Relaxed structures: Fe5GaIn2

Hydrostatic pressure was applied to Fe5GaIn2. The atoms and the lattice relaxed at each pressure.

Fe5GaIn2 (P4/mmm), spin-polarized, unstable to distortion according to a learned potential, relaxed in r2SCAN (VASP):
{"group": "P4/mmm", "cell": {"a": 6.39, "c": 5.687}, "sites": [["Fe", "1a", 0, 0, 0], ["Fe", "1d", 0.5, 0.5, 0.5], ["Fe", "8r", 0.2552, 0.2552, 0.2733], ["Ga", "2e", 0, 0.5, 0.5], ["In", "1b", 0, 0, 0.5], ["In", "1c", 0.5, 0.5, 0], ["In", "2f", 0, 0.5, 0]]}

Fe5GaIn2 (P4/mmm), at 5 GPa, spin-polarized, relaxed in r2SCAN (VASP):
{"group": "P4/mmm", "cell": {"a": 6.279, "c": 5.658}, "sites": [["Fe", "1a", 0, 0, 0], ["Fe", "1d", 0.5, 0.5, 0.5], ["Fe", "8r", 0.2557, 0.2557, 0.2735], ["Ga", "2e", 0, 0.5, 0.5], ["In", "1b", 0, 0, 0.5], ["In", "1c", 0.5, 0.5, 0], ["In", "2f", 0, 0.5, 0]]}

Fe5GaIn2 (P4/mmm), at 5 GPa, spin-polarized, relaxed in PBEsol (VASP):
{"group": "P4/mmm", "cell": {"a": 6.121, "c": 5.599}, "sites": [["Fe", "1a", 0, 0, 0], ["Fe", "1d", 0.5, 0.5, 0.5], ["Fe", "8r", 0.2563, 0.2563, 0.2742], ["Ga", "2e", 0, 0.5, 0.5], ["In", "1b", 0, 0, 0.5], ["In", "1c", 0.5, 0.5, 0], ["In", "2f", 0, 0.5, 0]]}

Fe5GaIn2 (P4/mmm), at 10 GPa, spin-polarized, relaxed in r2SCAN (VASP):
{"group": "P4/mmm", "cell": {"a": 6.199, "c": 5.62}, "sites": [["Fe", "1a", 0, 0, 0], ["Fe", "1d", 0.5, 0.5, 0.5], ["Fe", "8r", 0.2558, 0.2558, 0.2731], ["Ga", "2e", 0, 0.5, 0.5], ["In", "1b", 0, 0, 0.5], ["In", "1c", 0.5, 0.5, 0], ["In", "2f", 0, 0.5, 0]]}

Fe5GaIn2 (P4/mmm), at 10 GPa, spin-polarized, relaxed in PBEsol (VASP):
{"group": "P4/mmm", "cell": {"a": 6.049, "c": 5.564}, "sites": [["Fe", "1a", 0, 0, 0], ["Fe", "1d", 0.5, 0.5, 0.5], ["Fe", "8r", 0.2556, 0.2556, 0.2719], ["Ga", "2e", 0, 0.5, 0.5], ["In", "1b", 0, 0, 0.5], ["In", "1c", 0.5, 0.5, 0], ["In", "2f", 0, 0.5, 0]]}

Fe5GaIn2 (P4/mmm), at 15 GPa, spin-polarized, relaxed in r2SCAN (VASP):
{"group": "P4/mmm", "cell": {"a": 6.131, "c": 5.586}, "sites": [["Fe", "1a", 0, 0, 0], ["Fe", "1d", 0.5, 0.5, 0.5], ["Fe", "8r", 0.2557, 0.2557, 0.2726], ["Ga", "2e", 0, 0.5, 0.5], ["In", "1b", 0, 0, 0.5], ["In", "1c", 0.5, 0.5, 0], ["In", "2f", 0, 0.5, 0]]}

Fe5GaIn2 (P4/mmm), at 15 GPa, spin-polarized, relaxed in PBEsol (VASP):
{"group": "P4/mmm", "cell": {"a": 5.891, "c": 5.664}, "sites": [["Fe", "1a", 0, 0, 0], ["Fe", "1d", 0.5, 0.5, 0.5], ["Fe", "8r", 0.2546, 0.2546, 0.269], ["Ga", "2e", 0, 0.5, 0.5], ["In", "1b", 0, 0, 0.5], ["In", "1c", 0.5, 0.5, 0], ["In", "2f", 0, 0.5, 0]]}

Fe5GaIn2 (P4/mmm), at 20 GPa, spin-polarized, relaxed in r2SCAN (VASP):
{"group": "P4/mmm", "cell": {"a": 6.067, "c": 5.552}, "sites": [["Fe", "1a", 0, 0, 0], ["Fe", "1d", 0.5, 0.5, 0.5], ["Fe", "8r", 0.2554, 0.2554, 0.2721], ["Ga", "2e", 0, 0.5, 0.5], ["In", "1b", 0, 0, 0.5], ["In", "1c", 0.5, 0.5, 0], ["In", "2f", 0, 0.5, 0]]}

Fe5GaIn2 (P4/mmm), at 20 GPa, spin-polarized, relaxed in PBEsol (VASP) (doubtful: it relaxed to a cell whose proportions differ from the given one's by over 8%):
{"group": "P4/mmm", "cell": {"a": 5.779, "c": 5.726}, "sites": [["Fe", "1a", 0, 0, 0], ["Fe", "1d", 0.5, 0.5, 0.5], ["Fe", "8r", 0.2541, 0.2541, 0.2677], ["Ga", "2e", 0, 0.5, 0.5], ["In", "1b", 0, 0, 0.5], ["In", "1c", 0.5, 0.5, 0], ["In", "2f", 0, 0.5, 0]]}
